Computed properties of ZrV5Au2 (P-4m2)

ZrV5Au2 was built from V3Au (Pm-3n) by replacing 16.7% of the V by Zr in an ordered pattern.

How was it computed?
The geometry is from r2SCAN (our DFT code, 500 eV cutoff) under symmetry constraints. Values from the hybrid HSE06 (our DFT code), PBEsol (our DFT code) and the machine-learned potential PET-OMat-S follow a separate relaxation.

Computing times, on virtual CPUs of a shared AMD EPYC server
Method | k-points | One run
r2SCAN (our DFT code) | 7×7×7 | 51 s on 1 CPU
PBEsol (our DFT code) | 7×7×7 | 39 s on 1 CPU
SCAN+rVV10 (VASP) | 7×7×7 | not given
r2SCAN+D3(BJ) (our DFT code) | 7×7×7 | 40 s on 1 CPU
HSE06 (our DFT code) | 6×6×6 | 1.9 min on 4 CPUs
PET-OMat-S | n/a | under 1 s on 1 CPU
One run is the wall time to compute the 8-atom cell from scratch, at fixed geometry with those k-points, plus any analysis of its bands, orbitals and charges, which differs between methods.

HSE06 tends to make a metal's bands too wide and its moments too large, so a GGA is often nearer to measurement. The density of states is a broadened average over interpolated bands, and can be 20% or more from the value at the Fermi level itself.

What does the calculation predict?
Property | r2SCAN | HSE06 | PBEsol | PET-OMat-S
Formation energy (eV/atom) | −0.054 | −0.009 | −0.072 | −0.037
Volume per atom (Å³) | 15.35 | 15.31 | 15.00 | 15.61
Bulk modulus (GPa) | n/a | n/a | 183 | 154
Density of states within 0.4 eV of E_F (states/eV per atom) | 1.23 | 0.80 | 1.30 | n/a
Shear modulus (GPa) | n/a | n/a | 66 | 49
Debye temperature from elasticity (K) | n/a | n/a | 344 | 298

It has no band gap in r2SCAN, and the states at the Fermi level are mainly V d. It has none in HSE06 either.

What is known of its stability?
At 0 K, r2SCAN finds no imaginary vibration at the zone centre. Its r2SCAN energy of mixing from V3Au and Zr3Au in the Pm-3n structure is +71 meV/atom.

Where are the atoms?
The crystal is tetragonal (P-4m2). Its primitive cell in extended XYZ format, in Å:
8
Lattice="5.0355 0 0 0 4.9389 0 0 0 4.9389" pbc="T T T"
Zr 1.259 0 2.469
V 3.777 0 2.469
V 2.662 3.714 0
V 2.662 1.225 0
V 4.891 2.469 3.695
V 4.891 2.469 1.244
Au 0.039 0 0
Au 2.479 2.469 2.469